Relaxed structures: La3Sb

One point defect at a time was put into La3Sb: Sb interstitial; N interstitial. The perfect cell has 32 atoms. Its lattice was held, and the atoms relaxed.

La3Sb (Pm-3m), relaxed in r2SCAN:
{"group": "Pm-3m", "cell": {"a": 5.003}, "sites": [["La", "3c", 0, 0.5, 0.5], ["Sb", "1a", 0, 0, 0]]}

La3Sb (Pm-3m), relaxed in PBEsol:
{"group": "Pm-3m", "cell": {"a": 4.907}, "sites": [["La", "3c", 0, 0.5, 0.5], ["Sb", "1a", 0, 0, 0]]}

A neutral Sb interstitial in La3Sb (Pm-3m), 32-atom cell, relaxed in r2SCAN:
{"group": "P4/mmm", "cell": {"a": 10.005, "c": 10.005}, "sites": [["La", "4j", 0.2214, 0.2214, 0], ["La", "4k", 0.2424, 0.2424, 0.5], ["La", "8s", 0, 0.2837, 0.2677], ["La", "8t", 0.2604, 0.5, 0.2382], ["Sb", "1b", 0, 0, 0.5], ["Sb", "1c", 0.5, 0.5, 0], ["Sb", "1d", 0.5, 0.5, 0.5], ["Sb", "2e", 0, 0.5, 0.5], ["Sb", "2f", 0, 0.5, 0], ["Sb", "2g", 0, 0, 0.136]]}

A neutral Sb interstitial in La3Sb (Pm-3m), 32-atom cell, relaxed in PBEsol:
{"group": "P4/mmm", "cell": {"a": 9.815, "c": 9.815}, "sites": [["La", "4j", 0.2236, 0.2236, 0], ["La", "4k", 0.2454, 0.2454, 0.5], ["La", "8s", 0, 0.2834, 0.2677], ["La", "8t", 0.2591, 0.5, 0.2394], ["Sb", "1b", 0, 0, 0.5], ["Sb", "1c", 0.5, 0.5, 0], ["Sb", "1d", 0.5, 0.5, 0.5], ["Sb", "2e", 0, 0.5, 0.5], ["Sb", "2f", 0, 0.5, 0], ["Sb", "2g", 0, 0, 0.1371]]}

A neutral N interstitial in La3Sb (Pm-3m), 32-atom cell, relaxed in r2SCAN:
{"group": "Pm-3m", "cell": {"a": 10.005}, "sites": [["La", "6e", 0, 0, 0.2517], ["La", "6f", 0.2478, 0.5, 0.5], ["La", "12h", 0, 0.2524, 0.5], ["N", "1a", 0, 0, 0], ["Sb", "8g", 0.2498, 0.2498, 0.2498]]}

A neutral N interstitial in La3Sb (Pm-3m), 32-atom cell, relaxed in PBEsol:
{"group": "Pm-3m", "cell": {"a": 9.815}, "sites": [["La", "6e", 0, 0, 0.2524], ["La", "6f", 0.2488, 0.5, 0.5], ["La", "12h", 0, 0.2522, 0.5], ["N", "1a", 0, 0, 0], ["Sb", "8g", 0.25, 0.25, 0.25]]}
